Relaxed structures: Cu2HgSiSeTe3

In Cu2HgSiSeTe3, one Hg atom in 4 was replaced by Zn, Cd or In. All runs used one cell of 32 atoms, in which the atoms and the lattice relaxed.

Cu2HgSiSeTe3 (Cm), relaxed in r2SCAN+D4:
{"group": "Cm", "cell": {"a": 8.516, "b": 8.549, "c": 7.13, "beta": 126.0}, "sites": [["Cu", "4b", 0.003, 0.2365, 0.9988], ["Hg", "2a", 0.0022, 0.5, 0.5096], ["Se", "2a", 0.4046, 0.5, 0.771], ["Si", "2a", 0.4966, 0.5, 0.5232], ["Te", "2a", 0.3662, 0, 0.7893], ["Te", "4b", 0.3704, 0.2727, 0.2406]]}

Cu2HgSiSeTe3 (Cm), relaxed in HISS+SOC:
{"group": "Cm", "cell": {"a": 8.478, "b": 8.534, "c": 7.178, "beta": 125.53}, "sites": [["Cu", "4b", 0.0029, 0.2357, 0.9986], ["Hg", "2a", 0.0007, 0.5, 0.5084], ["Se", "2a", 0.4003, 0.5, 0.7622], ["Si", "2a", 0.4973, 0.5, 0.523], ["Te", "2a", 0.3633, 0, 0.7832], ["Te", "4b", 0.3745, 0.2727, 0.2489]]}

Zn substituting for Hg in Cu2HgSiSeTe3 (Cm), 1 in 4, relaxed in r2SCAN:
32
Lattice="0 8.5167 0 -8.414 4.2584 5.8117 8.5432 -4.2584 5.8156" pbc="T T T"
Cu 0 1.986 0.034
Cu 0 6.531 0.034
Te 0.253 4.258 1.225
Se -0.04 8.517 1.434
Zn 2.101 0 2.838
Hg -2.075 4.258 2.84
Si 2.276 4.258 2.767
Si -1.954 8.517 2.801
Te 2.172 2.23 4.33
Te 2.172 6.286 4.33
Te 6.431 -1.946 4.428
Te -2.078 1.948 4.429
Te 6.431 1.946 4.428
Te -6.301 6.199 4.398
Te -2.078 6.568 4.429
Te -6.301 10.834 4.398
Cu 4.263 -2.009 5.792
Cu 4.263 2.009 5.792
Cu 0.063 2.239 5.796
Cu 0.063 6.278 5.796
Cu -4.211 6.467 5.85
Cu -4.211 10.567 5.85
Te 0.315 0 7.04
Te 4.582 4.258 7.02
Se 4.156 0 7.138
Se -0.112 4.258 7.122
Se -4.325 8.517 7.135
Te -4.047 4.258 7.163
Si 2.342 0 8.581
Si -1.913 4.258 8.602
Hg 2.23 4.258 8.638
Hg -2.014 8.517 8.655

Zn substituting for Hg in Cu2HgSiSeTe3 (Cm), 1 in 4, relaxed in PBEsol:
32
Lattice="0 8.4455 0 -8.3482 4.2228 5.7601 8.4788 -4.2228 5.7675" pbc="T T T"
Cu -0.005 1.964 0.041
Cu -0.005 6.481 0.041
Te 0.244 4.223 1.2
Se -0.023 8.446 1.405
Si 2.263 4.223 2.747
Zn 2.085 0 2.808
Hg -2.07 4.223 2.797
Si -1.94 8.446 2.78
Te 2.154 2.198 4.307
Te 2.154 6.248 4.307
Te 6.381 -1.945 4.41
Te -2.063 1.948 4.405
Te 6.381 1.945 4.41
Te -6.254 6.162 4.379
Te -2.063 6.498 4.405
Te -6.254 10.729 4.379
Cu 4.227 -1.991 5.744
Cu 4.227 1.991 5.744
Cu 0.062 2.223 5.746
Cu 0.062 6.223 5.746
Cu -4.178 6.414 5.803
Cu -4.178 10.477 5.803
Te 4.533 4.223 6.947
Te 0.307 0 6.966
Se -0.082 4.223 7.041
Se 4.146 0 7.057
Te -4.017 4.223 7.091
Se -4.267 8.446 7.054
Si 2.33 0 8.515
Si -1.887 4.223 8.535
Hg 2.202 4.223 8.552
Hg -2.005 8.446 8.565

Zn substituting for Hg in Cu2HgSiSeTe3 (Cm), 1 in 4, relaxed in r2SCAN+D4:
32
Lattice="0 8.4807 0 -8.3756 4.2404 5.787 8.5024 -4.2404 5.7883" pbc="T T T"
Cu -0.003 1.974 0.037
Cu -0.003 6.507 0.037
Te 0.252 4.24 1.214
Se -0.036 8.481 1.429
Zn 2.091 0 2.825
Hg -2.064 4.24 2.822
Si 2.266 4.24 2.755
Si -1.946 8.481 2.791
Te 2.16 2.218 4.31
Te 2.16 6.262 4.31
Te 6.399 -1.941 4.409
Te -2.071 1.943 4.411
Te 6.399 1.941 4.409
Te -6.274 6.175 4.381
Te -2.071 6.537 4.411
Te -6.274 10.786 4.381
Cu 4.24 -2 5.767
Cu 4.24 2 5.767
Cu 0.062 2.231 5.77
Cu 0.062 6.25 5.77
Cu -4.194 6.439 5.827
Cu -4.194 10.522 5.827
Te 0.313 0 7.005
Te 4.557 4.24 6.985
Se 4.14 0 7.104
Te -4.031 4.24 7.132
Se -0.108 4.24 7.088
Se -4.302 8.481 7.102
Si 2.332 0 8.544
Si -1.903 4.24 8.565
Hg 2.217 4.24 8.594
Hg -2.006 8.481 8.611

Zn substituting for Hg in Cu2HgSiSeTe3 (Cm), 1 in 4, relaxed in HSE06:
32
Lattice="0 8.5394 0 -8.4121 4.2697 5.8489 8.5459 -4.2697 5.8595" pbc="T T T"
Cu -0.005 1.989 0.031
Cu -0.005 6.55 0.031
Te 0.261 4.27 1.249
Se -0.057 8.539 1.463
Si 2.27 4.27 2.79
Si -1.957 8.539 2.819
Zn 2.106 0 2.858
Hg -2.065 4.27 2.862
Te 2.174 2.253 4.34
Te 2.174 6.286 4.34
Te 6.428 -1.944 4.43
Te -2.073 1.946 4.426
Te 6.428 1.944 4.43
Te -6.3 6.208 4.398
Te -2.073 6.593 4.426
Te -6.3 10.871 4.398
Cu 4.263 -2.009 5.84
Cu 4.263 2.009 5.84
Cu 0.065 2.254 5.842
Cu 0.065 6.286 5.842
Cu -4.208 6.492 5.888
Cu -4.208 10.586 5.888
Te 0.326 0 7.105
Te 4.594 4.27 7.094
Se 4.156 0 7.225
Te -4.025 4.27 7.215
Se -0.111 4.27 7.214
Se -4.325 8.539 7.219
Si 2.337 0 8.642
Si -1.92 4.27 8.661
Hg 2.243 4.27 8.71
Hg -2.004 8.539 8.719

Zn substituting for Hg in Cu2HgSiSeTe3 (Cm), 1 in 4, relaxed in HISS+SOC:
32
Lattice="0 8.4811 0 -8.3489 4.2405 5.8547 8.4779 -4.2405 5.8598" pbc="T T T"
Cu -0.004 1.975 0.029
Cu -0.004 6.506 0.029
Te 0.25 4.241 1.264
Se -0.06 8.481 1.473
Si 2.251 4.241 2.795
Si -1.944 8.481 2.821
Zn 2.086 0 2.857
Hg -2.052 4.241 2.863
Te 2.157 2.235 4.332
Te 2.157 6.247 4.332
Te 6.378 -1.939 4.413
Te -2.058 1.941 4.414
Te 6.378 1.939 4.413
Te -6.251 6.174 4.388
Te -2.058 6.54 4.414
Te -6.251 10.789 4.388
Cu 4.231 -1.993 5.844
Cu 4.231 1.993 5.844
Cu 0.064 2.24 5.847
Cu 0.064 6.241 5.847
Cu -4.174 6.451 5.892
Cu -4.174 10.511 5.892
Te 0.312 0 7.124
Te 4.545 4.241 7.112
Se 4.127 0 7.244
Te -3.997 4.241 7.228
Se -0.106 4.241 7.234
Se -4.29 8.481 7.239
Si 2.317 0 8.649
Si -1.907 4.241 8.667
Hg 2.22 4.241 8.712
Hg -1.995 8.481 8.721

Cd substituting for Hg in Cu2HgSiSeTe3 (Cm), 1 in 4, relaxed in r2SCAN:
32
Lattice="0 8.5814 0 -8.4826 4.2907 5.7902 8.6186 -4.2907 5.8025" pbc="T T T"
Te 0.26 4.291 1.234
Se -0.161 8.581 1.323
Cd 2.126 0 2.787
Hg -2.085 4.291 2.849
Si 2.298 4.291 2.778
Si -1.989 8.581 2.772
Te 6.472 -1.948 4.407
Te -2.083 1.95 4.406
Te 6.472 1.948 4.407
Te 2.197 2.322 4.388
Te -6.352 6.242 4.395
Te 2.197 6.26 4.388
Te -2.083 6.632 4.406
Te -6.352 10.921 4.395
Cu 8.599 -2.25 5.804
Cu 4.319 -2.027 5.806
Cu 4.319 2.027 5.806
Cu 8.599 2.25 5.804
Cu 0.047 2.257 5.801
Cu 0.047 6.325 5.801
Cu -4.236 6.55 5.808
Cu -4.236 10.613 5.808
Te 0.326 0 7.027
Te -3.956 4.291 7.036
Te 4.602 4.291 7.023
Se 4.194 0 7.131
Se -0.085 4.291 7.121
Se -4.361 8.581 7.126
Si 2.366 0 8.563
Si -1.908 4.291 8.561
Hg 2.254 4.291 8.636
Hg -2.02 8.581 8.643

Cd substituting for Hg in Cu2HgSiSeTe3 (Cm), 1 in 4, relaxed in PBEsol:
32
Lattice="0 8.502 0 -8.4071 4.251 5.7459 8.544 -4.251 5.7612" pbc="T T T"
Te 0.248 4.251 1.211
Se -0.135 8.502 1.299
Cd 2.115 0 2.765
Hg -2.08 4.251 2.807
Si 2.281 4.251 2.761
Si -1.965 8.502 2.757
Te 6.414 -1.947 4.393
Te -2.066 1.948 4.388
Te 6.414 1.947 4.393
Te 2.176 2.286 4.373
Te -6.298 6.2 4.378
Te 2.176 6.216 4.373
Te -2.066 6.554 4.388
Te -6.298 10.804 4.378
Cu 8.521 -2.235 5.769
Cu 4.278 -2.007 5.766
Cu 4.278 2.007 5.766
Cu 0.044 2.239 5.761
Cu 8.521 2.235 5.769
Cu 0.044 6.263 5.761
Cu -4.2 6.491 5.766
Cu -4.2 10.513 5.766
Te 0.315 0 6.961
Te -3.925 4.251 6.968
Te 4.554 4.251 6.959
Se 4.18 0 7.059
Se -0.059 4.251 7.051
Se -4.299 8.502 7.053
Si 2.35 0 8.506
Si -1.885 4.251 8.505
Hg 2.226 4.251 8.558
Hg -2.012 8.502 8.559

Cd substituting for Hg in Cu2HgSiSeTe3 (Cm), 1 in 4, relaxed in r2SCAN+D4:
32
Lattice="0 8.5457 0 -8.4444 4.2729 5.7646 8.578 -4.2729 5.7742" pbc="T T T"
Te 0.259 4.273 1.225
Se -0.157 8.546 1.316
Cd 2.117 0 2.771
Hg -2.076 4.273 2.832
Si 2.288 4.273 2.766
Si -1.979 8.546 2.761
Te 6.44 -1.943 4.387
Te -2.076 1.944 4.387
Te 6.44 1.943 4.387
Te 2.185 2.309 4.368
Te -6.325 6.218 4.377
Te 2.185 6.237 4.368
Te -2.076 6.602 4.387
Te -6.325 10.873 4.377
Cu 8.557 -2.242 5.778
Cu 4.296 -2.017 5.78
Cu 4.296 2.017 5.78
Cu 0.045 2.249 5.776
Cu 8.557 2.242 5.778
Cu 0.045 6.297 5.776
Cu -4.218 6.524 5.783
Cu -4.218 10.568 5.783
Te 0.324 0 6.991
Te -3.938 4.273 7.001
Te 4.578 4.273 6.986
Se 4.178 0 7.097
Se -0.081 4.273 7.087
Se -4.338 8.546 7.093
Si 2.355 0 8.525
Si -1.899 4.273 8.523
Hg 2.242 4.273 8.591
Hg -2.011 8.546 8.599

Cd substituting for Hg in Cu2HgSiSeTe3 (Cm), 1 in 4, relaxed in HSE06:
32
Lattice="0 8.5996 0 -8.4772 4.2998 5.8289 8.6169 -4.2998 5.8468" pbc="T T T"
Te 0.27 4.3 1.26
Se -0.17 8.6 1.362
Cd 2.134 0 2.811
Si 2.292 4.3 2.801
Si -1.995 8.6 2.79
Hg -2.074 4.3 2.873
Te 6.468 -1.946 4.41
Te -2.081 1.947 4.405
Te 6.468 1.946 4.41
Te 2.196 2.336 4.392
Te -6.35 6.248 4.396
Te 2.196 6.263 4.392
Te -2.081 6.653 4.405
Te -6.35 10.951 4.396
Cu 8.592 -2.26 5.849
Cu 0.049 2.27 5.845
Cu 8.592 2.26 5.849
Cu 0.049 6.33 5.845
Cu -4.232 6.571 5.85
Cu -4.232 10.629 5.85
Cu 4.315 -2.025 5.85
Cu 4.315 2.025 5.85
Te 0.338 0 7.093
Te -3.938 4.3 7.095
Te 4.608 4.3 7.091
Se 4.192 0 7.221
Se -0.083 4.3 7.211
Se -4.359 8.6 7.212
Si 2.36 0 8.628
Si -1.913 4.3 8.621
Hg 2.265 4.3 8.706
Hg -2.006 8.6 8.708

Cd substituting for Hg in Cu2HgSiSeTe3 (Cm), 1 in 4, relaxed in HISS+SOC:
32
Lattice="0 8.5418 0 -8.4149 4.2709 5.8346 8.5496 -4.2709 5.8468" pbc="T T T"
Te 0.258 4.271 1.277
Se -0.173 8.542 1.372
Cd 2.117 0 2.807
Si 2.273 4.271 2.806
Si -1.983 8.542 2.792
Hg -2.063 4.271 2.873
Te 6.418 -1.941 4.393
Te -2.065 1.941 4.391
Te 6.418 1.941 4.393
Te 2.179 2.317 4.384
Te -6.302 6.215 4.386
Te 2.179 6.224 4.384
Te -2.065 6.6 4.391
Te -6.302 10.868 4.386
Cu 8.527 -2.244 5.849
Cu 8.527 2.244 5.849
Cu 4.283 -2.01 5.854
Cu 4.283 2.01 5.854
Cu 0.048 2.256 5.85
Cu 0.048 6.285 5.85
Cu -4.199 6.531 5.853
Cu -4.199 10.553 5.853
Te 0.323 0 7.113
Te -3.908 4.271 7.106
Te 4.559 4.271 7.109
Se 4.162 0 7.238
Se -0.076 4.271 7.23
Se -4.324 8.542 7.234
Si 2.34 0 8.635
Si -1.898 4.271 8.627
Hg 2.241 4.271 8.707
Hg -1.998 8.542 8.711

In substituting for Hg in Cu2HgSiSeTe3 (Cm), 1 in 4, relaxed in r2SCAN:
32
Lattice="0 8.6121 0 -8.6087 4.3061 5.7312 8.7544 -4.3061 5.7548" pbc="T T T"
Te 0.263 4.306 1.237
Se -0.234 8.612 1.287
In 2.13 0 2.717
Si 2.342 4.306 2.723
Hg -2.143 4.306 2.811
Si -2.062 8.612 2.752
Te 6.584 -1.954 4.385
Te -2.108 1.957 4.38
Te 6.584 1.954 4.385
Te 2.246 2.368 4.388
Te 2.246 6.244 4.388
Te -6.439 6.267 4.368
Te -2.108 6.655 4.38
Te -6.439 10.957 4.368
Cu 0.052 2.25 5.742
Cu 0.052 6.362 5.742
Cu -4.292 6.572 5.741
Cu -4.292 10.652 5.741
Cu 4.404 -2.03 5.75
Cu 4.404 2.03 5.75
Te 0.353 0 6.975
Te -3.966 4.306 6.964
Se -0.086 4.306 7.045
Te 4.662 4.306 6.966
Se 4.25 0 7.073
Se -4.418 8.612 7.058
Si 2.41 0 8.498
Si -1.904 4.306 8.487
Hg 2.265 4.306 8.526
Hg -2.037 8.612 8.555
Cu 0.134 2.06 11.473
Cu 0.134 6.552 11.473

In substituting for Hg in Cu2HgSiSeTe3 (Cm), 1 in 4, relaxed in PBEsol:
32
Lattice="0 8.5279 0 -8.5232 4.264 5.695 8.67 -4.264 5.7223" pbc="T T T"
Te 0.247 4.264 1.212
Se -0.208 8.528 1.264
In 2.116 0 2.714
Si 2.322 4.264 2.705
Si -2.039 8.528 2.742
Hg -2.129 4.264 2.775
Te 6.52 -1.954 4.375
Te -2.09 1.958 4.368
Te 6.52 1.954 4.375
Te 2.221 2.34 4.384
Te -6.378 6.222 4.353
Te 2.221 6.188 4.384
Te -2.09 6.57 4.368
Te -6.378 10.834 4.353
Cu 8.656 -2.232 5.716
Cu 4.361 -2.008 5.717
Cu 4.361 2.007 5.717
Cu 0.046 2.233 5.712
Cu 8.656 2.232 5.716
Cu 0.046 6.294 5.712
Cu -4.254 6.51 5.709
Cu -4.254 10.546 5.709
Te 0.339 0 6.917
Te -3.933 4.264 6.904
Te 4.606 4.264 6.911
Se 4.236 0 7.012
Se -0.058 4.264 6.988
Se -4.345 8.528 6.994
Si 2.391 0 8.45
Si -1.881 4.264 8.443
Hg 2.241 4.264 8.468
Hg -2.026 8.528 8.482

In substituting for Hg in Cu2HgSiSeTe3 (Cm), 1 in 4, relaxed in r2SCAN+D4:
32
Lattice="0 8.5744 0 -8.5755 4.2872 5.702 8.7194 -4.2872 5.7237" pbc="T T T"
Te 0.261 4.287 1.231
Se -0.231 8.574 1.279
In 2.121 0 2.695
Si 2.334 4.287 2.71
Si -2.056 8.574 2.739
Hg -2.136 4.287 2.794
Te -6.414 6.245 4.347
Te -6.414 10.904 4.347
Te 6.558 -1.947 4.364
Te 6.558 1.947 4.364
Te -2.102 1.951 4.36
Te 2.236 2.352 4.365
Te 2.236 6.223 4.365
Te -2.102 6.623 4.36
Cu 4.385 -2.019 5.719
Cu 4.385 2.019 5.719
Cu 0.051 2.24 5.711
Cu 0.051 6.334 5.711
Cu -4.277 6.544 5.713
Cu -4.277 10.604 5.713
Te 0.351 0 6.937
Te -3.953 4.287 6.928
Te 4.639 4.287 6.926
Se 4.237 0 7.036
Se -0.081 4.287 7.005
Se -4.396 8.574 7.022
Si -1.895 4.287 8.443
Si 2.401 0 8.456
Hg 2.252 4.287 8.472
Hg -2.03 8.574 8.507
Cu 0.133 2.05 11.415
Cu 0.133 6.524 11.415
